Relaxed structures: NiTi

In NiTi, every Ti atom was replaced by Nb or Hf. Each began in the structure of NiTi, and the atoms and the lattice relaxed within its symmetry.

NiTi (Pm-3m), unstable to distortion according to a learned potential, relaxed in PBEsol (GPAW):
{"group": "Pm-3m", "cell": {"a": 2.97}, "sites": [["Ni", "1b", 0.5, 0.5, 0.5], ["Ti", "1a", 0, 0, 0]]}

NiTi (Pm-3m), unstable to distortion according to a learned potential, relaxed in mBEEF (VASP):
{"group": "Pm-3m", "cell": {"a": 2.979}, "sites": [["Ni", "1b", 0.5, 0.5, 0.5], ["Ti", "1a", 0, 0, 0]]}

NiTi (Pm-3m), unstable to distortion according to a learned potential, relaxed in HSE06 (our DFT code):
{"group": "Pm-3m", "cell": {"a": 2.986}, "sites": [["Ni", "1b", 0.5, 0.5, 0.5], ["Ti", "1a", 0, 0, 0]]}

NiNb (Pm-3m), unstable to distortion according to a learned potential, relaxed in LDA (our DFT code):
{"group": "Pm-3m", "cell": {"a": 3.018}, "sites": [["Nb", "1a", 0, 0, 0], ["Ni", "1b", 0.5, 0.5, 0.5]]}

NiNb (Pm-3m), unstable to distortion according to a learned potential, relaxed in mBEEF (VASP):
{"group": "Pm-3m", "cell": {"a": 3.041}, "sites": [["Nb", "1a", 0, 0, 0], ["Ni", "1b", 0.5, 0.5, 0.5]]}

NiNb (Pm-3m), unstable to distortion according to a learned potential, relaxed in HSE06 (our DFT code):
{"group": "Pm-3m", "cell": {"a": 3.051}, "sites": [["Nb", "1a", 0, 0, 0], ["Ni", "1b", 0.5, 0.5, 0.5]]}

NiHf (Pm-3m), unstable to distortion according to a learned potential, relaxed in PBEsol (GPAW):
{"group": "Pm-3m", "cell": {"a": 3.144}, "sites": [["Hf", "1a", 0, 0, 0], ["Ni", "1b", 0.5, 0.5, 0.5]]}

NiHf (Pm-3m), unstable to distortion according to a learned potential, relaxed in LDA (our DFT code):
{"group": "Pm-3m", "cell": {"a": 3.107}, "sites": [["Hf", "1a", 0, 0, 0], ["Ni", "1b", 0.5, 0.5, 0.5]]}

NiHf (Pm-3m), unstable to distortion according to a learned potential, relaxed in mBEEF (VASP):
{"group": "Pm-3m", "cell": {"a": 3.134}, "sites": [["Hf", "1a", 0, 0, 0], ["Ni", "1b", 0.5, 0.5, 0.5]]}

NiHf (Pm-3m), unstable to distortion according to a learned potential, relaxed in HSE06 (our DFT code):
{"group": "Pm-3m", "cell": {"a": 3.168}, "sites": [["Hf", "1a", 0, 0, 0], ["Ni", "1b", 0.5, 0.5, 0.5]]}

NiHf (Pm-3m), held on the lattice of NiTi, spin-polarized, relaxed in PBEsol (GPAW):
{"group": "Pm-3m", "cell": {"a": 2.97}, "sites": [["Hf", "1a", 0, 0, 0], ["Ni", "1b", 0.5, 0.5, 0.5]]}

NiHf (Pm-3m), held on the lattice of NiTi, spin-polarized, relaxed in LDA (our DFT code):
{"group": "Pm-3m", "cell": {"a": 2.937}, "sites": [["Hf", "1a", 0, 0, 0], ["Ni", "1b", 0.5, 0.5, 0.5]]}

NiHf (Pm-3m), held on the lattice of NiTi, spin-polarized, relaxed in r2SCAN (our DFT code):
{"group": "Pm-3m", "cell": {"a": 2.988}, "sites": [["Hf", "1a", 0, 0, 0], ["Ni", "1b", 0.5, 0.5, 0.5]]}

NiHf (Pm-3m), held on the lattice of NiTi, spin-polarized, relaxed in mBEEF (VASP):
{"group": "Pm-3m", "cell": {"a": 2.979}, "sites": [["Hf", "1a", 0, 0, 0], ["Ni", "1b", 0.5, 0.5, 0.5]]}
